Computed properties of ZrCo6Pb4Si2 (P-6m2)

ZrCo6Pb4Si2 was built from ZrCo6Ge4Si2 (P-6m2; itself made from ZrCo6Ge6 by substitution) by replacing Ge by Pb.

VASP relaxed the cell in PBEsol, with PBE PAW potentials (Si, Co, Zr_sv, Pb_d), a 500 eV cutoff, Gaussian smearing of 0.1 eV. That geometry also served for r2SCAN (GPAW). A copy was also relaxed with the machine-learned potential PET-OMat-S.

Computing times, on virtual CPUs of a shared Intel Xeon server
Method | k-points | One run
PBEsol (VASP) | 7×7×4 | not given
r2SCAN (GPAW) | 7×7×4 | 2.9 min on 8 CPUs
PET-OMat-S | n/a | under 1 s on 1 CPU
One run is the wall time to compute the 13-atom cell from scratch, at fixed geometry with those k-points, plus any analysis of its bands, orbitals and charges, which differs between methods.

A machine-learned potential finds that this structure, once disturbed, distorts and gains at least 28 meV per atom. The properties listed below are for a state with no moment on Co. The density of states is a broadened average over interpolated bands, and can be 20% or more from the value at the Fermi level itself.

The crystal is hexagonal, P-6m2 (No. 187), with a = 5.239 Å, c = 8.316 Å. Its sites are Si 1e (2/3, 1/3, 0), 1d (1/3, 2/3, 1/2); Co 6n (0.5018, 0.0035, 0.242); Pb 1f (2/3, 1/3, 1/2), 2g (0, 0, 0.331), 1c (1/3, 2/3, 0); Zr 1a (0, 0, 0).

At 0 K, PET-OMat-S finds it unstable, with imaginary vibration at the zone centre (down to 70i cm⁻¹). In PBEsol it is unstable against its elements.

Property | PBEsol | PET-OMat-S | r2SCAN
Formation energy (eV/atom) | 0.088 | 0.164 | n/a
Volume per atom (Å³) | 15.20 | 15.87 | n/a
Density of states within 0.4 eV of E_F (states/eV per atom) | 0.96 | n/a | 0.77

It has no band gap in PBEsol, and the states at the Fermi level are mainly Co d.